Relaxed structures: PbSi2C3

One point defect at a time was put into PbSi2C3: C vacancy (next to 4 Si); Pb vacancy. The perfect cell has 36 atoms. Its lattice was held, and the atoms relaxed.

PbSi2C3 (P63mc), relaxed in PBEsol (GPAW):
{"group": "P6_3mc", "cell": {"a": 3.277, "c": 16.386}, "sites": [["C", "2a", 0, 0, 0.3932], ["C", "2b", "1/3", "2/3", 0.0427], ["C", "2b", "1/3", "2/3", 0.6921], ["Pb", "2b", "1/3", "2/3", 0.8316], ["Si", "2a", 0, 0, 0.0056], ["Si", "2b", "1/3", "2/3", 0.1579]]}

A neutral C vacancy (next to 4 Si) in PbSi2C3 (P63mc), 36-atom cell, relaxed in PBEsol (GPAW):
{"group": "P31m", "cell": {"a": 5.675, "c": 16.386}, "sites": [["C", "1a", 0, 0, 0.8075], ["C", "2b", "1/3", "2/3", 0.4563], ["C", "2b", "1/3", "2/3", 0.807], ["C", "3c", 0, 0.3317, 0.3117], ["C", "3c", 0, 0.3335, 0.9576], ["C", "3c", 0, 0.6662, 0.1082], ["C", "3c", 0, 0.6691, 0.6015], ["Pb", "1a", 0, 0, 0.6667], ["Pb", "2b", "1/3", "2/3", 0.6657], ["Pb", "3c", 0, 0.3319, 0.171], ["Si", "1a", 0, 0, 0.357], ["Si", "2b", "1/3", "2/3", 0.3417], ["Si", "3c", 0, 0.3333, 0.842], ["Si", "3c", 0, 0.644, 0.4899], ["Si", "3c", 0, 0.6665, 0.9955]]}

A neutral Pb vacancy in PbSi2C3 (P63mc), 36-atom cell, spin-polarized, relaxed in PBEsol (GPAW):
{"group": "P31m", "cell": {"a": 5.675, "c": 16.386}, "sites": [["C", "1a", 0, 0, 0.3201], ["C", "1a", 0, 0, 0.942], ["C", "2b", "1/3", "2/3", 0.3145], ["C", "2b", "1/3", "2/3", 0.9633], ["C", "3c", 0, 0.1503, 0.0936], ["C", "3c", 0, 0.3315, 0.6083], ["C", "3c", 0, 0.6623, 0.8073], ["C", "3c", 0, 0.6669, 0.4614], ["Pb", "2b", "1/3", "2/3", 0.1733], ["Pb", "3c", 0, 0.664, 0.6684], ["Si", "1a", 0, 0, 0.8331], ["Si", "2b", "1/3", "2/3", 0.8429], ["Si", "3c", 0, 0.3131, 0.9911], ["Si", "3c", 0, 0.3322, 0.4953], ["Si", "3c", 0, 0.6658, 0.3446]]}
